Zr2CSe (R-3m)

The starting structure is that of TiN (Fm-3m), with Ti replaced by Zr and N replaced by equal parts of C and Se in one ordered arrangement.

We optimised the atoms and lattice with plane-wave PBEsol in Quantum ESPRESSO, keeping the symmetry. For comparison we relaxed it with the machine-learned potential PET-MAD-S 1.6.

Computing times, on virtual CPUs of a shared server
Method | k-points | One run
PBEsol (Quantum ESPRESSO) | 12×12×12 | 53 s on 4 CPUs
PET-MAD-S 1.6 | n/a | under 1 s on 1 CPU
One run is the wall time to compute the 4-atom cell from scratch, at fixed geometry with those k-points, plus any analysis of its bands, orbitals and charges, which differs between methods.

The density of states is a broadened average over interpolated bands, and can be 20% or more from the value at the Fermi level itself. The formation energy's elemental references include diamond-cubic C. The Fermi velocity is from interpolated bands, which at times puts it 10 to 20% too low.

Property | PBEsol | PET-MAD-S 1.6
Formation energy (eV/atom) | −1.245 | −1.372
Volume per atom (Å³) | 16.16 | 16.55
Bulk modulus (GPa) | n/a | 144
Density of states at E_F (states/eV per atom) | 0.30 | n/a
Mean Fermi velocity (10⁵ m/s) | 3.6 | n/a

It has no band gap in PBEsol, and the states at the Fermi level are mainly Zr d.

A sample of this composition has been made, with a cell that fits P63/mmc (Chen et al., 2021).

At 0 K, PET-MAD-S 1.6 finds no imaginary vibration in a supercell of 16 atoms.

The crystal is trigonal (R-3m). Its primitive cell in POSCAR format:
Zr2CSe
1.0
1.7263 -2.9901 0
-1.7263 -2.9901 0
0 1.9934 -6.2608
C Se Zr
1 1 2
Direct
0.5 0.5 0.5
0 0 0
0.7706 0.7706 0.3118
0.2294 0.2294 0.6882